NaIn2I2Cl (C2/c)

NaIn2I2Cl was built from NaIn2I3 (Immm) by replacing 33.3% of the I by Cl in an ordered pattern.

The geometry is from r2SCAN (our DFT code, 500 eV cutoff) under symmetry constraints. Single-point runs followed with the hybrid HSE06 (our DFT code). Values from PBEsol (our DFT code) and the machine-learned potential PET-OMat-S follow a separate relaxation.

Computing times, on virtual CPUs of a shared AMD EPYC server
Method | k-points | One run
r2SCAN (our DFT code) | 4×3×4 | 84 s on 1 CPU
PBEsol (our DFT code) | 4×3×4 | 57 s on 1 CPU
SCAN (VASP) | 4×3×4 | not given
r2SCANh (our DFT code) | 2×2×2 | 53 s on 2 CPUs
HSE06 (our DFT code) | 2×2×2 | 67 s on 1 CPU
PET-OMat-S | n/a | under 1 s on 1 CPU
One run is the wall time to compute the 12-atom cell from scratch, at fixed geometry with those k-points, plus any analysis of its bands, orbitals and charges, which differs between methods.

Spin-orbit coupling is left out of the properties listed below, though the crystal holds I. The formation energy's elemental references include the I2 molecule.

Property | Method and value
Band gap (eV) | r2SCAN gives 1.79, HSE06 gives 2.04, PBEsol gives 1.22
Formation energy (eV/atom) | r2SCAN gives −1.077, PBEsol gives −0.942, PET-OMat-S gives −0.990
Volume per atom (Å³) | r2SCAN gives 34.08, PBEsol gives 31.96, PET-OMat-S gives 35.67
Bulk modulus (GPa) | PBEsol gives 19
Harmonic-mean electron mass (m_e) | PBEsol gives 0.381
Harmonic-mean hole mass (m_e) | r2SCAN gives 0.70, PBEsol gives 0.53

In r2SCAN the gap is indirect; the valence edge is mainly In s and I p; the conduction edge is mainly In p.

At 0 K, r2SCAN finds a vibration that is very soft or unstable, though PBEsol finds no imaginary vibration at the zone centre.

data_NaIn2I2Cl
_symmetry_space_group_name_H-M 'C2/c'
_symmetry_Int_Tables_number 15
_cell_length_a 7.508
_cell_length_b 14.994
_cell_length_c 7.909
_cell_angle_alpha 90
_cell_angle_beta 113.27
_cell_angle_gamma 90
loop_
_atom_site_label
_atom_site_fract_x
_atom_site_fract_y
_atom_site_fract_z
Na1 0.25 0.75 0
In1 0.315 0.4235 0.0079
I1 0 0.72 0.25
Cl1 0 0.1364 0.25
I2 0 0.4201 0.25

Na has 2 Cl at 2.72 and 4 I at 3.25 to 3.32 Å.